Relaxed structures: PdSi

The crystal structure of PdSi was changed from Pnma to zinc blende, CsCl type or wurtzite. The composition was held, and the atoms and the lattice relaxed within each structure's symmetry.

PdSi (Pnma), relaxed in r2SCAN (our DFT code):
{"group": "Pnma", "cell": {"a": 5.57, "b": 3.462, "c": 6.125}, "sites": [["Pd", "4c", 0.0027, 0.25, 0.809], ["Si", "4c", 0.1756, 0.25, 0.4272]]}

PdSi (Pnma), relaxed in rev-vdW-DF2 (VASP):
{"group": "Pnma", "cell": {"a": 5.599, "b": 3.476, "c": 6.128}, "sites": [["Pd", "4c", 0.004, 0.25, 0.8097], ["Si", "4c", 0.1773, 0.25, 0.4255]]}

PdSi (Pnma), relaxed in SCAN+rVV10 (VASP):
{"group": "Pnma", "cell": {"a": 5.543, "b": 3.471, "c": 6.019}, "sites": [["Pd", "4c", 0.004, 0.25, 0.8075], ["Si", "4c", 0.1794, 0.25, 0.4234]]}

PdSi (Pnma), relaxed in HSE06 (our DFT code):
{"group": "Pnma", "cell": {"a": 5.628, "b": 3.366, "c": 6.171}, "sites": [["Pd", "4c", 0.0031, 0.25, 0.8086], ["Si", "4c", 0.1778, 0.25, 0.4302]]}

PdSi (Pnma), relaxed in HISS (our DFT code):
{"group": "Pnma", "cell": {"a": 5.617, "b": 3.336, "c": 6.175}, "sites": [["Pd", "4c", 0.0029, 0.25, 0.8084], ["Si", "4c", 0.1768, 0.25, 0.4317]]}

PdSi (Pnma), relaxed in optB88-vdW (SIESTA):
{"group": "Pnma", "cell": {"a": 5.681, "b": 3.484, "c": 6.228}, "sites": [["Pd", "4c", 0.0027, 0.25, 0.8094], ["Si", "4c", 0.178, 0.25, 0.4268]]}

PdSi (F-43m), unstable to distortion according to a learned potential, relaxed in r2SCAN (our DFT code):
{"group": "F-43m", "cell": {"a": 5.408}, "sites": [["Pd", "4a", 0, 0, 0], ["Si", "4d", 0.25, 0.25, 0.75]]}

PdSi (F-43m), unstable to distortion according to a learned potential, relaxed in PBEsol (our DFT code):
{"group": "F-43m", "cell": {"a": 5.38}, "sites": [["Pd", "4a", 0, 0, 0], ["Si", "4d", 0.25, 0.25, 0.75]]}

PdSi (F-43m), unstable to distortion according to a learned potential, relaxed in SCAN+rVV10 (VASP):
{"group": "F-43m", "cell": {"a": 5.368}, "sites": [["Pd", "4a", 0, 0, 0], ["Si", "4d", 0.25, 0.25, 0.75]]}

PdSi (F-43m), unstable to distortion according to a learned potential, relaxed in HSE06 (our DFT code):
{"group": "F-43m", "cell": {"a": 5.4}, "sites": [["Pd", "4a", 0, 0, 0], ["Si", "4d", 0.25, 0.25, 0.75]]}

PdSi (F-43m), unstable to distortion according to a learned potential, relaxed in HISS (our DFT code):
{"group": "F-43m", "cell": {"a": 5.392}, "sites": [["Pd", "4a", 0, 0, 0], ["Si", "4d", 0.25, 0.25, 0.75]]}

PdSi (Pm-3m), unstable to distortion according to a learned potential, relaxed in r2SCAN (our DFT code):
{"group": "Pm-3m", "cell": {"a": 3.038}, "sites": [["Pd", "1a", 0, 0, 0], ["Si", "1b", 0.5, 0.5, 0.5]]}

PdSi (Pm-3m), unstable to distortion according to a learned potential, relaxed in rev-vdW-DF2 (VASP):
{"group": "Pm-3m", "cell": {"a": 3.053}, "sites": [["Pd", "1a", 0, 0, 0], ["Si", "1b", 0.5, 0.5, 0.5]]}

PdSi (Pm-3m), unstable to distortion according to a learned potential, relaxed in SCAN+rVV10 (VASP):
{"group": "Pm-3m", "cell": {"a": 3.01}, "sites": [["Pd", "1a", 0, 0, 0], ["Si", "1b", 0.5, 0.5, 0.5]]}

PdSi (Pm-3m), unstable to distortion according to a learned potential, relaxed in HSE06 (our DFT code):
{"group": "Pm-3m", "cell": {"a": 3.033}, "sites": [["Pd", "1a", 0, 0, 0], ["Si", "1b", 0.5, 0.5, 0.5]]}

PdSi (Pm-3m), unstable to distortion according to a learned potential, relaxed in HISS (our DFT code):
{"group": "Pm-3m", "cell": {"a": 3.022}, "sites": [["Pd", "1a", 0, 0, 0], ["Si", "1b", 0.5, 0.5, 0.5]]}

PdSi (Pm-3m), unstable to distortion according to a learned potential, relaxed in optB88-vdW (SIESTA):
{"group": "Pm-3m", "cell": {"a": 3.096}, "sites": [["Pd", "1a", 0, 0, 0], ["Si", "1b", 0.5, 0.5, 0.5]]}
